Relaxed structures: Mn3FeS6

In Mn3FeS6, one Mn atom in 9 (site 1 of 2) was replaced by Ti or Ni. All runs used one cell of 30 atoms, in which the atoms and the lattice relaxed.

Mn3FeS6 (R-3), spin-polarized, relaxed in r2SCAN (VASP):
{"group": "R-3", "cell": {"a": 6.062, "c": 16.711}, "sites": [["Fe", "3b", 0, 0, 0.5], ["Mn", "3a", 0, 0, 0], ["Mn", "6c", 0, 0, 0.3301], ["S", "18f", 0.0021, 0.6764, 0.4136]]}

Mn3FeS6 (R-3), spin-polarized, relaxed in PBEsol (VASP):
{"group": "R-3", "cell": {"a": 5.617, "c": 15.706}, "sites": [["Fe", "3b", 0, 0, 0.5], ["Mn", "3a", 0, 0, 0], ["Mn", "6c", 0, 0, 0.3264], ["S", "18f", 0.003, 0.6608, 0.2489]]}

Mn3FeS6 (R-3), spin-polarized, relaxed in BEEF-vdW (VASP):
{"group": "R-3", "cell": {"a": 5.766, "c": 16.132}, "sites": [["Fe", "3b", 0, 0, 0.5], ["Mn", "3a", 0, 0, 0], ["Mn", "6c", 0, 0, 0.3269], ["S", "18f", 0.0061, 0.6788, 0.5838]]}

Ti substituting for Mn (site 1 of 2) in Mn3FeS6 (R-3), 1 in 9, spin-polarized, relaxed in r2SCAN (VASP):
{"group": "P-3", "cell": {"a": 6.064, "c": 16.753}, "sites": [["Fe", "1b", 0, 0, 0.5], ["Fe", "2d", "1/3", "2/3", 0.8342], ["Mn", "2c", 0, 0, 0.331], ["Mn", "2d", "1/3", "2/3", 0.0039], ["Mn", "2d", "1/3", "2/3", 0.3346], ["Mn", "2d", "1/3", "2/3", 0.6621], ["S", "6g", 0.0032, 0.3276, 0.5853], ["S", "6g", 0.0064, 0.3336, 0.9176], ["S", "6g", 0.0121, 0.6682, 0.745], ["Ti", "1a", 0, 0, 0]]}

Ti substituting for Mn (site 1 of 2) in Mn3FeS6 (R-3), 1 in 9, spin-polarized, relaxed in PBEsol (VASP):
{"group": "P-3", "cell": {"a": 5.615, "c": 15.896}, "sites": [["Fe", "1b", 0, 0, 0.5], ["Fe", "2d", "1/3", "2/3", 0.1719], ["Mn", "2c", 0, 0, 0.329], ["Mn", "2d", "1/3", "2/3", 0.3421], ["Mn", "2d", "1/3", "2/3", 0.6646], ["Mn", "2d", "1/3", "2/3", 0.9918], ["S", "6g", 0.003, 0.3402, 0.2519], ["S", "6g", 0.0056, 0.331, 0.5811], ["S", "6g", 0.012, 0.6635, 0.0875], ["Ti", "1a", 0, 0, 0]]}

Ti substituting for Mn (site 1 of 2) in Mn3FeS6 (R-3), 1 in 9, spin-polarized, relaxed in BEEF-vdW (VASP):
{"group": "P-3", "cell": {"a": 5.771, "c": 16.286}, "sites": [["Fe", "1b", 0, 0, 0.5], ["Fe", "2d", "1/3", "2/3", 0.1713], ["Mn", "2c", 0, 0, 0.3287], ["Mn", "2d", "1/3", "2/3", 0.3412], ["Mn", "2d", "1/3", "2/3", 0.6652], ["Mn", "2d", "1/3", "2/3", 0.9927], ["S", "6g", 0.0057, 0.3269, 0.5831], ["S", "6g", 0.0065, 0.3437, 0.2526], ["S", "6g", 0.0142, 0.6649, 0.0854], ["Ti", "1a", 0, 0, 0]]}

Ni substituting for Mn (site 1 of 2) in Mn3FeS6 (R-3), 1 in 9, spin-polarized, relaxed in r2SCAN (VASP) (doubtful):
{"group": "P-3", "cell": {"a": 6.017, "c": 16.716}, "sites": [["Fe", "1b", 0, 0, 0.5], ["Fe", "2d", "1/3", "2/3", 0.1592], ["Mn", "2c", 0, 0, 0.3298], ["Mn", "2d", "1/3", "2/3", 0.3359], ["Mn", "2d", "1/3", "2/3", 0.6682], ["Mn", "2d", "1/3", "2/3", 0.999], ["Ni", "1a", 0, 0, 0], ["S", "6g", 0.0036, 0.6757, 0.4137], ["S", "6g", 0.0075, 0.6697, 0.0766], ["S", "6g", 0.0131, 0.3428, 0.2528]]}

Ni substituting for Mn (site 1 of 2) in Mn3FeS6 (R-3), 1 in 9, spin-polarized, relaxed in PBEsol (VASP):
{"group": "P-3", "cell": {"a": 5.654, "c": 15.617}, "sites": [["Fe", "1b", 0, 0, 0.5], ["Fe", "2d", "1/3", "2/3", 0.1644], ["Mn", "2c", 0, 0, 0.3261], ["Mn", "2d", "1/3", "2/3", 0.3399], ["Mn", "2d", "1/3", "2/3", 0.667], ["Mn", "2d", "1/3", "2/3", 0.9933], ["Ni", "1a", 0, 0, 0], ["S", "6g", 0.0038, 0.3436, 0.2489], ["S", "6g", 0.0063, 0.3304, 0.5824], ["S", "6g", 0.01, 0.6733, 0.0831]]}

Ni substituting for Mn (site 1 of 2) in Mn3FeS6 (R-3), 1 in 9, spin-polarized, relaxed in BEEF-vdW (VASP) (doubtful):
{"group": "P-3", "cell": {"a": 5.836, "c": 16.219}, "sites": [["Fe", "1b", 0, 0, 0.5], ["Fe", "2d", "1/3", "2/3", 0.8346], ["Mn", "2c", 0, 0, 0.3301], ["Mn", "2d", "1/3", "2/3", 0.0024], ["Mn", "2d", "1/3", "2/3", 0.3377], ["Mn", "2d", "1/3", "2/3", 0.6605], ["Ni", "1a", 0, 0, 0], ["S", "6g", 0.0015, 0.6579, 0.7458], ["S", "6g", 0.0015, 0.676, 0.4178], ["S", "6g", 0.007, 0.3367, 0.9195]]}
